Relaxed structures: AuSn4

A uniaxial stress strained AuSn4 along [100]. Positive strain is tensile. The atoms and the rest of the lattice relaxed, so that the only stress is the imposed one.

AuSn4 (Ccce), +1.2% uniaxial strain along [100], relaxed in r2SCAN (VASP):
{"group": "Ccce", "origin": 2, "cell": {"a": 6.57, "b": 11.96, "c": 6.521}, "sites": [["Au", "4b", 0, 0.25, 0.75], ["Sn", "16i", 0.1664, 0.1191, 0.0847]]}

AuSn4 (Ccce), +1.2% uniaxial strain along [100], relaxed in PBEsol (VASP):
{"group": "Ccce", "origin": 2, "cell": {"a": 6.566, "b": 11.676, "c": 6.512}, "sites": [["Au", "4b", 0, 0.25, 0.75], ["Sn", "16i", 0.1625, 0.12, 0.084]]}

AuSn4 (Ccce), +2.4% uniaxial strain along [100], relaxed in r2SCAN (VASP):
{"group": "Ccce", "origin": 2, "cell": {"a": 6.648, "b": 11.846, "c": 6.524}, "sites": [["Au", "4b", 0, 0.25, 0.75], ["Sn", "16i", 0.1655, 0.1199, 0.0861]]}

AuSn4 (Ccce), +2.4% uniaxial strain along [100], relaxed in PBEsol (VASP):
{"group": "Ccce", "origin": 2, "cell": {"a": 6.644, "b": 11.617, "c": 6.495}, "sites": [["Au", "4b", 0, 0.25, 0.75], ["Sn", "16i", 0.1625, 0.1204, 0.0849]]}

AuSn4 (Ccce), +3.6% uniaxial strain along [100], relaxed in r2SCAN (VASP):
{"group": "Ccce", "origin": 2, "cell": {"a": 6.726, "b": 11.787, "c": 6.512}, "sites": [["Au", "4b", 0, 0.25, 0.75], ["Sn", "16i", 0.1654, 0.1203, 0.0869]]}

AuSn4 (Ccce), +3.6% uniaxial strain along [100], relaxed in PBEsol (VASP):
{"group": "Ccce", "origin": 2, "cell": {"a": 6.722, "b": 11.567, "c": 6.478}, "sites": [["Au", "4b", 0, 0.25, 0.75], ["Sn", "16i", 0.1625, 0.1207, 0.0856]]}

AuSn4 (Ccce), +3.6% uniaxial strain along [100], other dimensions held, relaxed in r2SCAN (VASP):
{"group": "Ccce", "origin": 2, "cell": {"a": 6.726, "b": 12.037, "c": 6.535}, "sites": [["Au", "4b", 0, 0.25, 0.75], ["Sn", "16i", 0.1683, 0.1204, 0.0866]]}

AuSn4 (Ccce), +3.6% uniaxial strain along [100], other dimensions held, relaxed in PBEsol (VASP):
{"group": "Ccce", "origin": 2, "cell": {"a": 6.722, "b": 11.77, "c": 6.521}, "sites": [["Au", "4b", 0, 0.25, 0.75], ["Sn", "16i", 0.1645, 0.1212, 0.0852]]}
